Computed properties of AlGaBP3 (Pm)

AlGaBP3 was modelled from Ga2BP3 (Pm; itself made from GaP by substitution) by replacing 50% of the Ga by Al in an ordered pattern.

We optimised the atoms and lattice with plane-wave PBE in VASP, keeping the symmetry. We then ran the hybrid HSE06@PBE (GPAW) on the result. For comparison we relaxed it with the machine-learned potential SevenNet-0+D3(BJ).

Computing times, on virtual CPUs of a shared server
Method | k-points | One run
PBE (VASP) | 4×7×3 | not given
r2SCAN (GPAW) | 4×7×3 | 2.4 min on 6 CPUs
HSE06@PBE (GPAW) | 2×4×2 | 75 s on 2 CPUs
SevenNet-0+D3(BJ) | n/a | under 1 s on 1 CPU
One run is the wall time to compute the 12-atom cell from scratch, at fixed geometry with those k-points, plus any analysis of its bands, orbitals and charges, which differs between methods.

The formation energy's elemental references include orthorhombic P.

The crystal is monoclinic (Pm). Its primitive cell in extended XYZ format, in Å:
12
Lattice="-6.4192 0 -0.0824 0 -3.6354 0 0.1162 0 9.0211" pbc="T T T"
B -0.078 0 0.021
B -2.031 0 2.933
P -3.123 -1.818 6.791
P 0.037 0 7.005
P -1.15 -1.818 3.634
P -1.943 0 0.906
P -3.988 0 3.551
P -5.56 -1.818 0.5
Al -3.214 -1.818 0.081
Al -0.994 -1.818 5.998
Ga -4.232 0 5.943
Ga -5.297 -1.818 2.819

Property | Method and value
Band gap (eV) | PBE gives 0.89, HSE06@PBE gives 1.64
Formation energy (eV/atom) | PBE gives −0.288, SevenNet-0+D3(BJ) gives −0.299
Volume per atom (Å³) | PBE gives 17.54, SevenNet-0+D3(BJ) gives 16.93
Bulk modulus (GPa) | SevenNet-0+D3(BJ) gives 98
Harmonic-mean electron mass (m_e) | PBE gives 0.482

In PBE the gap is direct; the valence edge is mainly P p; the conduction edge is mainly B p and P s.

At 0 K, SevenNet-0+D3(BJ) finds no imaginary vibration in a supercell of 48 atoms. Its PBE energy of mixing from Ga2BP3 and Al2BP3 in the Pm structure is +3 meV/atom.